Relaxed structures: IrNi3Ge2Si2

In IrNi3Ge2Si2, every Ir atom was replaced by Co, Ru or Pt. Each began in the structure of IrNi3Ge2Si2, and the atoms and the lattice relaxed within its symmetry.

IrNi3Ge2Si2 (Pm), relaxed in PBE (SIESTA):
{"group": "Pm", "cell": {"a": 5.349, "b": 3.456, "c": 5.91, "beta": 90.44}, "sites": [["Ge", "1b", 0.3203, 0.5, 0.9052], ["Ge", "1b", 0.8132, 0.5, 0.5906], ["Ir", "1b", 0.9929, 0.5, 0.1924], ["Ni", "1a", 0.0026, 0, 0.8103], ["Ni", "1a", 0.5062, 0, 0.6887], ["Ni", "1b", 0.4913, 0.5, 0.3059], ["Si", "1a", 0.19, 0, 0.4254], ["Si", "1a", 0.6835, 0, 0.0813]]}

CoNi3Ge2Si2 (Pm), relaxed in PBEsol (VASP):
{"group": "Pm", "cell": {"a": 5.2, "b": 3.325, "c": 5.721, "beta": 90.16}, "sites": [["Co", "1b", 0.9919, 0.5, 0.1931], ["Ge", "1b", 0.3144, 0.5, 0.9198], ["Ge", "1b", 0.8189, 0.5, 0.5786], ["Ni", "1a", 0.0039, 0, 0.8131], ["Ni", "1a", 0.5029, 0, 0.6859], ["Ni", "1b", 0.4897, 0.5, 0.3075], ["Si", "1a", 0.1817, 0, 0.4119], ["Si", "1a", 0.6967, 0, 0.0901]]}

RuNi3Ge2Si2 (Pm), relaxed in PBEsol (VASP):
{"group": "Pm", "cell": {"a": 5.487, "b": 3.102, "c": 6.041, "beta": 90.07}, "sites": [["Ge", "1b", 0.3153, 0.5, 0.9242], ["Ge", "1b", 0.8135, 0.5, 0.5704], ["Ni", "1a", 0.5051, 0, 0.6903], ["Ni", "1a", 0.9998, 0, 0.806], ["Ni", "1b", 0.4932, 0.5, 0.3091], ["Ru", "1b", 0.9945, 0.5, 0.1914], ["Si", "1a", 0.1934, 0, 0.4419], ["Si", "1a", 0.6852, 0, 0.0666]]}

RuNi3Ge2Si2 (Pm), relaxed in r2SCAN (VASP):
{"group": "Pm", "cell": {"a": 5.475, "b": 3.132, "c": 6.069, "beta": 90.02}, "sites": [["Ge", "1b", 0.3157, 0.5, 0.9242], ["Ge", "1b", 0.8136, 0.5, 0.5707], ["Ni", "1a", 0.5036, 0, 0.6923], ["Ni", "1a", 0.9982, 0, 0.8043], ["Ni", "1b", 0.4945, 0.5, 0.3076], ["Ru", "1b", 0.9954, 0.5, 0.1921], ["Si", "1a", 0.1939, 0, 0.4417], ["Si", "1a", 0.6852, 0, 0.067]]}

RuNi3Ge2Si2 (Pm), relaxed in PBE (SIESTA):
{"group": "Pm", "cell": {"a": 5.575, "b": 3.136, "c": 6.134, "beta": 90.1}, "sites": [["Ge", "1b", 0.3157, 0.5, 0.9254], ["Ge", "1b", 0.8136, 0.5, 0.5706], ["Ni", "1a", 0.5036, 0, 0.6897], ["Ni", "1a", 0.9994, 0, 0.8063], ["Ni", "1b", 0.4932, 0.5, 0.3084], ["Ru", "1b", 0.9946, 0.5, 0.1918], ["Si", "1a", 0.1938, 0, 0.4417], ["Si", "1a", 0.6862, 0, 0.0662]]}

PtNi3Ge2Si2 (Pm), relaxed in PBEsol (VASP):
{"group": "Pm", "cell": {"a": 5.315, "b": 3.453, "c": 5.782, "beta": 90.19}, "sites": [["Ge", "1b", 0.3242, 0.5, 0.9012], ["Ge", "1b", 0.8101, 0.5, 0.5968], ["Ni", "1a", 0.0039, 0, 0.8088], ["Ni", "1a", 0.509, 0, 0.6873], ["Ni", "1b", 0.4925, 0.5, 0.3105], ["Pt", "1b", 0.9928, 0.5, 0.1902], ["Si", "1a", 0.1946, 0, 0.427], ["Si", "1a", 0.6728, 0, 0.0782]]}

PtNi3Ge2Si2 (Pm), relaxed in PBE (SIESTA):
{"group": "Pm", "cell": {"a": 5.392, "b": 3.507, "c": 5.852, "beta": 90.23}, "sites": [["Ge", "1b", 0.3247, 0.5, 0.9003], ["Ge", "1b", 0.8096, 0.5, 0.5989], ["Ni", "1a", 0.0036, 0, 0.8094], ["Ni", "1a", 0.5085, 0, 0.6867], ["Ni", "1b", 0.4921, 0.5, 0.3094], ["Pt", "1b", 0.9923, 0.5, 0.1907], ["Si", "1a", 0.1957, 0, 0.4259], ["Si", "1a", 0.6735, 0, 0.0787]]}
